Computed properties of MnPd2 (Cmcm)

This crystal was built from MnFe2 (Cmcm) by replacing Fe by Pd.

Method
Our DFT code relaxed the cell in PBEsol, with our DFT code's soft PAW datasets, plane waves to 420 eV, Gaussian smearing of 0.1 eV. A copy was also relaxed with the hybrid HSE06 (our DFT code) and the machine-learned potential MACE-MPA-0.

Computing times, on virtual CPUs of a shared AMD EPYC server
Method | k-points | One run
PBEsol (our DFT code) | 14×9×14 | 92 s on 2 CPUs
MS-PBEl (VASP) | 14×9×14 | not given
r2SCAN (our DFT code) | 14×9×14 | 80 s on 2 CPUs
HSE06 (our DFT code) | 11×7×11 | 80 s on 16 CPUs
MACE-MPA-0 | n/a | under 1 s on 1 CPU
PBEsol+DMFT (w2dynamics) | 12×8×12 | not given
One run is the wall time to compute the 6-atom cell from scratch, at fixed geometry with those k-points, plus any analysis of its bands, orbitals and charges, which differs between methods. DMFT's k-points and times are for primitive cells, which can have fewer atoms, and one run covers its bands and all the iterations of its loop.

The formation energy's elemental references include antiferromagnetic fcc Mn. HSE06 tends to make a metal's bands too wide and its moments too large, so a GGA is often nearer to measurement. The density of states is a broadened average over interpolated bands, and can be 20% or more from the value at the Fermi level itself. Bulk MnPd2 was computed with parallel spins. At its relaxed geometry under PBEsol, the lower of two antiparallel starts ends about 180 meV per magnetic atom lower, so the moment, gap and stability given are not the ground state's.

Structure
{"space_group": "Cmcm (No. 63)", "abc_angstrom": [2.829, 13.759, 4.451], "angles": [90, 90, 90], "sites": [["Mn", "4c", 0, 0.1063, 0.75], ["Pd", "4c", 0, 0.5596, 0.25], ["Pd", "4c", 0, 0.2322, 0.25]]}

Properties
Formation energy (eV/atom): PBEsol gives −0.112, MACE-MPA-0 gives −0.221
Spin moment per atom (μB): PBEsol gives 1.48, HSE06 gives 1.62
Volume per atom (Å³): PBEsol gives 14.44, HSE06 gives 15.42, MACE-MPA-0 gives 15.40
Bulk modulus (GPa): PBEsol gives 165
Density of states at E_F (states/eV per atom): PBEsol gives 0.66, HSE06 gives 0.30

It has no band gap in PBEsol, and the states at the Fermi level are mainly Pd d and Mn d. It has none in HSE06 either. r2SCAN in our DFT code disagrees on the formation energy, giving −0.386 eV/atom. Dynamical mean-field theory (PBEsol+DMFT in w2dynamics; U = 6 eV and J = 0.76 eV on Mn d; U = 5.1 eV and J = 0.7 eV on Pd d) describes the paramagnet at 600 K. Such results depend on U and J. The paramagnet is a bad metal, in which d electrons of Mn scatter too strongly to form quasiparticles, so it has no mass enhancement. It has unscreened d moments of up to 4.0 μB.

Stability
At 0 K, PBEsol finds no imaginary vibration at the zone centre, though MACE-MPA-0 finds almost no stiffness against one strain.